Computed properties of Mn3Pb3Se5Te (P3m1)

Mn3Pb3Se5Te was modelled from Sn3Ge3Se5Te (P3m1; itself made from GeSe by substitution) by replacing Ge by Pb, then replacing Sn by Mn.

We optimised the atoms and lattice with plane-wave r2SCAN in VASP, keeping the symmetry. We then ran the hybrid HSE06 (VASP) on the result. For comparison we relaxed it with PBEsol (VASP).

Computing times, on virtual CPUs of a shared Intel Xeon server
Method | k-points | One run
r2SCAN (VASP) | 9×9×2 | not given
r2SCAN (GPAW) | 9×9×2 | 12 min on 8 CPUs
PBEsol (VASP) | 9×9×2 | not given
MS0 (VASP) | 9×9×2 | not given
HSE06 (VASP) | 8×8×2 | not given
PBEsol+DMFT (w2dynamics) | 10×10×2 | not given
One run is the wall time to compute the 12-atom cell from scratch, at fixed geometry with those k-points, plus any analysis of its bands, orbitals and charges, which differs between methods. HSE06 (VASP) takes its exact exchange from every second k-point along each axis. DMFT's k-points and times are for primitive cells, which can have fewer atoms, and one run covers its bands and all the iterations of its loop.

Spin-orbit coupling is left out of the properties listed below, though the crystal holds Pb and Te. The formation energy's elemental references include antiferromagnetic fcc Mn. The density of states is a broadened average over interpolated bands, and can be 20% or more from the value at the Fermi level itself. The spins were started parallel, and another order may lie lower.

Property | r2SCAN | HSE06 | PBEsol
Band gap (eV) | 0.68 | 0.89 | 0.00
Formation energy (eV/atom) | −0.696 | n/a | −0.313
Spin moment per atom (μB) | 1.25 | 1.25 | 1.22
Volume per atom (Å³) | 25.43 | n/a | 24.04
Density of states within 0.4 eV of E_F (states/eV per atom) | n/a | n/a | 0.27

In r2SCAN the valence edge is mainly Se p and Pb s; the conduction edge is mainly Mn d and Pb p. Dynamical mean-field theory (PBEsol+DMFT in w2dynamics; U = 6 eV and J = 0.76 eV on Mn d; a static U of 3 eV on Se p and 2 eV on Te p) describes the paramagnet at 600 K. Such results depend on U and J, and a gap is typically 0.6 eV off. The paramagnet is an insulator, whose states are 15% Mn d just below the gap and 3% just above. It has a gap of about 0.9 eV and unscreened d moments of up to 4.8 μB.

At 0 K, the machine-learned potential SevenNet-l3i5 finds no imaginary vibration in a supercell of 48 atoms.

The crystal is trigonal (P3m1). Its primitive cell in POSCAR format:
Mn3Pb3Se5Te
1.0
4.1238 0 0
-2.0619 3.5713 0
0 0 20.7221
Pb Se Mn Te
3 5 3 1
Direct
0.3333 0.6667 0.1649
0.3333 0.6667 0.6563
0.6667 0.3333 0.8385
0.6667 0.3333 0.0697
0.3333 0.6667 0.4194
0.6667 0.3333 0.5608
0 0 0.7461
0.3333 0.6667 0.9311
0 0 0.0019
0.6667 0.3333 0.3492
0 0 0.4939
0 0 0.2681